Relaxed structures: SnGe2Si5

Hydrostatic pressure was applied to SnGe2Si5. The atoms and the lattice relaxed at each pressure.

SnGe2Si5 (P3m1), relaxed in LDA (CP2K):
{"group": "P3m1", "cell": {"a": 3.918, "c": 12.94}, "sites": [["Ge", "1b", "1/3", "2/3", 0.4194], ["Ge", "1b", "1/3", "2/3", 0.605], ["Si", "1a", 0, 0, 0.1395], ["Si", "1b", "1/3", "2/3", 0.0836], ["Si", "1b", "1/3", "2/3", 0.9033], ["Si", "1c", "2/3", "1/3", 0.6649], ["Si", "1c", "2/3", "1/3", 0.8467], ["Sn", "1a", 0, 0, 0.3376]]}

SnGe2Si5 (P3m1), at 2 GPa, relaxed in r2SCAN (VASP):
{"group": "P3m1", "cell": {"a": 3.933, "c": 13.02}, "sites": [["Ge", "1b", "1/3", "2/3", 0.4205], ["Ge", "1b", "1/3", "2/3", 0.6059], ["Si", "1a", 0, 0, 0.1383], ["Si", "1b", "1/3", "2/3", 0.083], ["Si", "1b", "1/3", "2/3", 0.9033], ["Si", "1c", "2/3", "1/3", 0.6657], ["Si", "1c", "2/3", "1/3", 0.8469], ["Sn", "1a", 0, 0, 0.3364]]}

SnGe2Si5 (P3m1), at 2 GPa, relaxed in PBEsol (GPAW):
{"group": "P3m1", "cell": {"a": 3.926, "c": 13.011}, "sites": [["Ge", "1b", "1/3", "2/3", 0.4209], ["Ge", "1b", "1/3", "2/3", 0.6068], ["Si", "1a", 0, 0, 0.1372], ["Si", "1b", "1/3", "2/3", 0.0827], ["Si", "1b", "1/3", "2/3", 0.903], ["Si", "1c", "2/3", "1/3", 0.6669], ["Si", "1c", "2/3", "1/3", 0.8479], ["Sn", "1a", 0, 0, 0.3347]]}

SnGe2Si5 (P3m1), at 2 GPa, relaxed in LDA (CP2K):
{"group": "P3m1", "cell": {"a": 3.886, "c": 12.844}, "sites": [["Ge", "1b", "1/3", "2/3", 0.4198], ["Ge", "1b", "1/3", "2/3", 0.6052], ["Si", "1a", 0, 0, 0.1391], ["Si", "1b", "1/3", "2/3", 0.0836], ["Si", "1b", "1/3", "2/3", 0.9031], ["Si", "1c", "2/3", "1/3", 0.6651], ["Si", "1c", "2/3", "1/3", 0.847], ["Sn", "1a", 0, 0, 0.337]]}

SnGe2Si5 (P3m1), at 4 GPa, relaxed in r2SCAN (VASP):
{"group": "P3m1", "cell": {"a": 3.904, "c": 12.933}, "sites": [["Ge", "1b", "1/3", "2/3", 0.4209], ["Ge", "1b", "1/3", "2/3", 0.6061], ["Si", "1a", 0, 0, 0.138], ["Si", "1b", "1/3", "2/3", 0.083], ["Si", "1b", "1/3", "2/3", 0.9032], ["Si", "1c", "2/3", "1/3", 0.6659], ["Si", "1c", "2/3", "1/3", 0.8471], ["Sn", "1a", 0, 0, 0.3358]]}

SnGe2Si5 (P3m1), at 4 GPa, relaxed in PBEsol (GPAW):
{"group": "P3m1", "cell": {"a": 3.896, "c": 12.918}, "sites": [["Ge", "1b", "1/3", "2/3", 0.4212], ["Ge", "1b", "1/3", "2/3", 0.607], ["Si", "1a", 0, 0, 0.1369], ["Si", "1b", "1/3", "2/3", 0.0827], ["Si", "1b", "1/3", "2/3", 0.9029], ["Si", "1c", "2/3", "1/3", 0.667], ["Si", "1c", "2/3", "1/3", 0.8481], ["Sn", "1a", 0, 0, 0.3342]]}

SnGe2Si5 (P3m1), at 4 GPa, relaxed in LDA (CP2K):
{"group": "P3m1", "cell": {"a": 3.858, "c": 12.755}, "sites": [["Ge", "1b", "1/3", "2/3", 0.4202], ["Ge", "1b", "1/3", "2/3", 0.6055], ["Si", "1a", 0, 0, 0.1388], ["Si", "1b", "1/3", "2/3", 0.0836], ["Si", "1b", "1/3", "2/3", 0.903], ["Si", "1c", "2/3", "1/3", 0.6653], ["Si", "1c", "2/3", "1/3", 0.8472], ["Sn", "1a", 0, 0, 0.3365]]}

SnGe2Si5 (P3m1), at 6 GPa, relaxed in r2SCAN (VASP):
{"group": "P3m1", "cell": {"a": 3.877, "c": 12.853}, "sites": [["Ge", "1b", "1/3", "2/3", 0.4213], ["Ge", "1b", "1/3", "2/3", 0.6064], ["Si", "1a", 0, 0, 0.1376], ["Si", "1b", "1/3", "2/3", 0.083], ["Si", "1b", "1/3", "2/3", 0.9031], ["Si", "1c", "2/3", "1/3", 0.6661], ["Si", "1c", "2/3", "1/3", 0.8473], ["Sn", "1a", 0, 0, 0.3352]]}

SnGe2Si5 (P3m1), at 6 GPa, relaxed in PBEsol (GPAW):
{"group": "P3m1", "cell": {"a": 3.87, "c": 12.834}, "sites": [["Ge", "1b", "1/3", "2/3", 0.4215], ["Ge", "1b", "1/3", "2/3", 0.6071], ["Si", "1a", 0, 0, 0.1366], ["Si", "1b", "1/3", "2/3", 0.0828], ["Si", "1b", "1/3", "2/3", 0.9028], ["Si", "1c", "2/3", "1/3", 0.6672], ["Si", "1c", "2/3", "1/3", 0.8483], ["Sn", "1a", 0, 0, 0.3337]]}

SnGe2Si5 (P3m1), at 6 GPa, relaxed in LDA (CP2K):
{"group": "P3m1", "cell": {"a": 3.832, "c": 12.675}, "sites": [["Ge", "1b", "1/3", "2/3", 0.4206], ["Ge", "1b", "1/3", "2/3", 0.6057], ["Si", "1a", 0, 0, 0.1385], ["Si", "1b", "1/3", "2/3", 0.0836], ["Si", "1b", "1/3", "2/3", 0.9029], ["Si", "1c", "2/3", "1/3", 0.6654], ["Si", "1c", "2/3", "1/3", 0.8474], ["Sn", "1a", 0, 0, 0.336]]}
